Relaxed structures: ZrPt2Se3Te3

The amount of Sb in a sheet of ZrPt2Se3Te3 was varied, by putting it in place of one Se atom (next to 2 Pt and 1 Zr) in cells of 27 and 18 atoms. In each cell the atoms and the in-plane lattice relaxed.

A sheet of ZrPt2Se3Te3, relaxed in r2SCAN (VASP):
9
Lattice="3.8601 0 0 -1.9301 9.7511 0 0 0 16.397" pbc="T T F"
Se 0 4.101 6.48
Te 1.93 7.659 6.543
Se 1.93 1.213 6.849
Pt 0 0.1 8.12
Pt 1.93 3.401 8.113
Zr 0 6.075 8.123
Te 0 2.31 9.567
Te 0 8.759 9.583
Se 1.93 5.388 9.8

A sheet of ZrPt2Se3Te3, relaxed in PBEsol (VASP):
9
Lattice="3.8118 0 0 -1.9059 9.6054 0 0 0 16.397" pbc="T T F"
Se 0 4.04 6.454
Te 1.906 7.517 6.564
Se 1.906 1.224 6.841
Pt 0 0.103 8.091
Pt 1.906 3.406 8.104
Zr 0 5.928 8.162
Te 0 8.608 9.543
Te 0 2.287 9.567
Se 1.906 5.308 9.855

Sb substituting for Se (next to 2 Pt and 1 Zr) in a sheet of ZrPt2Se3Te3, 11.1% Sb, relaxed in r2SCAN (VASP):
27
Lattice="5.7877 -9.6525 0 5.7877 9.6525 0 0 0 16.397" pbc="T T F"
Sb 5.788 -5.743 6.243
Te 3.862 -2.092 6.501
Te 7.713 -2.092 6.501
Se 3.884 4.068 6.48
Se 7.691 4.068 6.48
Te 5.788 7.595 6.531
Se 1.931 1.227 6.841
Se 9.645 1.227 6.841
Se 5.788 1.188 6.864
Pt 5.788 -9.527 8.111
Pt 3.828 -6.244 8.121
Pt 7.747 -6.244 8.121
Pt 3.867 0.086 8.125
Pt 7.708 0.086 8.125
Pt 5.788 3.368 8.128
Zr 3.857 6.007 8.148
Zr 7.718 6.007 8.148
Zr 5.788 -3.645 8.154
Te 5.788 -7.292 9.535
Te 1.919 -0.964 9.591
Te 5.788 -1.033 9.599
Te 9.657 -0.964 9.591
Te 3.911 2.262 9.643
Te 7.665 2.262 9.643
Se 3.85 -4.298 9.824
Se 7.725 -4.298 9.824
Se 5.788 5.336 9.824

Sb substituting for Se (next to 2 Pt and 1 Zr) in a sheet of ZrPt2Se3Te3, 11.1% Sb, relaxed in PBEsol (VASP):
27
Lattice="5.7193 -9.5188 0 5.7193 9.5188 0 0 0 16.397" pbc="T T F"
Sb 5.719 -5.686 6.231
Te 3.815 -2.088 6.521
Te 7.624 -2.088 6.521
Se 3.831 4.015 6.463
Se 7.608 4.015 6.463
Te 5.719 7.462 6.556
Se 1.905 1.237 6.831
Se 5.719 1.194 6.848
Se 9.534 1.237 6.831
Pt 5.719 -9.389 8.086
Pt 3.776 -6.115 8.124
Pt 7.663 -6.115 8.124
Pt 3.823 0.088 8.093
Pt 7.616 0.088 8.093
Pt 5.719 3.373 8.111
Zr 5.719 -3.643 8.17
Zr 3.811 5.882 8.189
Zr 7.627 5.882 8.189
Te 5.719 -7.181 9.536
Te 1.899 -0.961 9.557
Te 5.719 -1.045 9.563
Te 9.54 -0.961 9.557
Te 3.868 2.242 9.627
Te 7.57 2.242 9.627
Se 3.813 -4.232 9.872
Se 7.626 -4.232 9.872
Se 5.719 5.258 9.877

Sb substituting for Se (next to 2 Pt and 1 Zr) in a sheet of ZrPt2Se3Te3, 16.7% Sb, relaxed in r2SCAN (VASP):
18
Lattice="1.9592 9.6111 0 -7.7149 -0.0247 0 0 0 16.397" pbc="T T F"
Sb 0.014 3.902 6.24
Se -3.85 4.027 6.478
Te -5.79 7.52 6.511
Te -1.922 7.517 6.483
Se -5.788 1.192 6.853
Se -1.92 1.203 6.85
Pt -3.847 0.075 8.126
Pt 0.004 0.109 8.124
Pt -5.755 3.372 8.128
Pt -1.933 3.386 8.122
Zr -3.846 5.952 8.157
Zr 0.008 5.987 8.158
Te 0.016 2.349 9.555
Te -3.829 8.608 9.599
Te 0.056 8.625 9.608
Te -3.834 2.217 9.704
Se -5.77 5.31 9.83
Se -1.918 5.329 9.831

Sb substituting for Se (next to 2 Pt and 1 Zr) in a sheet of ZrPt2Se3Te3, 16.7% Sb, relaxed in PBEsol (VASP):
18
Lattice="1.9319 9.4683 0 -7.6227 -0.0212 0 0 0 16.397" pbc="T T F"
Sb 0.015 3.83 6.227
Se -3.805 3.97 6.464
Te -5.718 7.384 6.528
Te -1.901 7.38 6.502
Se -5.723 1.202 6.839
Se -1.897 1.21 6.837
Pt -3.803 0.077 8.095
Pt 0.002 0.112 8.095
Pt -5.679 3.368 8.127
Pt -1.918 3.38 8.12
Zr -3.802 5.828 8.197
Zr 0.007 5.856 8.179
Te 0.014 2.326 9.553
Te -3.791 8.473 9.571
Te 0.051 8.478 9.575
Te -3.789 2.196 9.686
Se -5.708 5.241 9.88
Se -1.891 5.254 9.88
